Relaxed structures: MoSeTe

Biaxial strain was applied to a sheet of MoSeTe in its plane. Positive strain is tensile. Only the atoms relaxed in the strained cells.

A sheet of MoSeTe, +1.2% biaxial strain in its plane, relaxed in PBE (GPAW):
3
Lattice="3.4723 0 0 -1.7362 3.0071 0 0 0 16.4901" pbc="T T F"
Te 1.736 1.002 6.524
Mo 0 2.005 8.37
Se 1.736 1.002 9.973

A sheet of MoSeTe, +1.2% biaxial strain in its plane, relaxed in r2SCAN (VASP):
3
Lattice="3.4814 0 0 -1.7407 3.015 0 0 0 16.4901" pbc="T T F"
Te 1.741 1.005 6.538
Mo 0 2.01 8.37
Se 1.741 1.005 9.958

A sheet of MoSeTe, +1.2% biaxial strain in its plane, relaxed in LDA (SIESTA):
3
Lattice="3.4276 0 0 -1.7138 2.9684 0 0 0 16.4901" pbc="T T F"
Te 1.714 0.989 6.515
Mo 0 1.979 8.369
Se 1.714 0.989 9.982

A sheet of MoSeTe, +2.4% biaxial strain in its plane, relaxed in PBE (GPAW):
3
Lattice="3.5135 0 0 -1.7568 3.0428 0 0 0 16.4901" pbc="T T F"
Te 1.757 1.014 6.539
Mo 0 2.029 8.369
Se 1.757 1.014 9.959

A sheet of MoSeTe, +2.4% biaxial strain in its plane, relaxed in r2SCAN (VASP):
3
Lattice="3.5227 0 0 -1.7613 3.0507 0 0 0 16.4901" pbc="T T F"
Te 1.761 1.017 6.552
Mo 0 2.034 8.369
Se 1.761 1.017 9.945

A sheet of MoSeTe, +2.4% biaxial strain in its plane, relaxed in LDA (SIESTA):
3
Lattice="3.4683 0 0 -1.7341 3.0036 0 0 0 16.4901" pbc="T T F"
Te 1.734 1.001 6.53
Mo 0 2.002 8.369
Se 1.734 1.001 9.968

A sheet of MoSeTe, +4.8% biaxial strain in its plane, relaxed in PBEsol (Quantum ESPRESSO):
3
Lattice="3.5452 0 0 -1.7726 3.0702 0 0 0 16.4901" pbc="T T F"
Te 1.773 1.023 6.567
Mo 0 2.047 8.373
Se 1.773 1.023 9.927

A sheet of MoSeTe, +4.8% biaxial strain in its plane, relaxed in PBE (GPAW):
3
Lattice="3.5959 0 0 -1.7979 3.1141 0 0 0 16.4901" pbc="T T F"
Te 1.798 1.038 6.566
Mo 0 2.076 8.367
Se 1.798 1.038 9.933

A sheet of MoSeTe, +4.8% biaxial strain in its plane, relaxed in r2SCAN (VASP):
3
Lattice="3.6052 0 0 -1.8026 3.1222 0 0 0 16.4901" pbc="T T F"
Te 1.803 1.041 6.579
Mo 0 2.081 8.367
Se 1.803 1.041 9.92

A sheet of MoSeTe, +4.8% biaxial strain in its plane, relaxed in LDA (SIESTA):
3
Lattice="3.5496 0 0 -1.7748 3.074 0 0 0 16.4901" pbc="T T F"
Te 1.775 1.025 6.558
Mo 0 2.049 8.367
Se 1.775 1.025 9.941
